Crystal record: Sc2IrCo (I41/amd)

This crystal was modelled from Sc2IrCo (P4/mmm) by rearranging the Co and Ir atoms into a pattern of space group I41/amd.

How was it computed?
Structure relaxed by PBEsol in the program VASP. Also run on that structure: r2SCAN (VASP). Relaxed separately: the machine-learned potential PET-OMat-S.

Computing times, on virtual CPUs of a shared Intel Xeon server
Method | k-points | One run
PBEsol (VASP) | 6×6×6 | not given
r2SCAN (VASP) | 6×6×6 | not given
PET-OMat-S | n/a | under 1 s on 1 CPU
PBEsol+DMFT (w2dynamics) | 6×6×6 | 12 min on 8 CPUs
One run is the wall time to compute the 16-atom cell from scratch, at fixed geometry with those k-points, plus any analysis of its bands, orbitals and charges, which differs between methods. DMFT's k-points and times are for primitive cells, which can have fewer atoms, and one run covers its bands and all the iterations of its loop.

The density of states is a broadened average over interpolated bands, and can be 20% or more from the value at the Fermi level itself. Bulk Sc2IrCo (I41/amd order) was computed with parallel spins. At its relaxed geometry under PBEsol, the lower of two antiparallel starts ends within 15 meV per magnetic atom, so the true order is left open.

Where are the atoms?
The crystal is tetragonal, I41/amd (No. 141, origin choice 1), with a = 6.271 Å, c = 12.597 Å. Its sites are Sc 16g (0.245, 0.245, 0); Co 8e (0, 0, 0.1267); Ir 8e (0, 0, 0.3757).

What does the calculation predict?
Property | Method and value
Formation energy (eV/atom) | PBEsol gives −0.694, PET-OMat-S gives −0.702
Spin moment per atom (μB) | PBEsol gives 0.05, r2SCAN gives 0.08
Volume per atom (Å³) | PBEsol gives 15.48, PET-OMat-S gives 16.12
Bulk modulus (GPa) | PET-OMat-S gives 136
Density of states within 0.4 eV of E_F (states/eV per atom) | PBEsol gives 0.42, r2SCAN gives 0.33

It has no band gap in PBEsol. Dynamical mean-field theory (PBEsol+DMFT in w2dynamics; U = 7.3 eV and J = 0.88 eV on Co d) describes the paramagnet at 600 K. Such results depend on U and J. The paramagnet is a Fermi liquid. It has a mass enhancement of 1.4 and no large unscreened d moment.

What is known of its stability?
At 0 K, PET-OMat-S finds no imaginary vibration in a supercell of 64 atoms. In PBEsol another ordering, of space group Fm-3m, lies 16 meV/atom lower.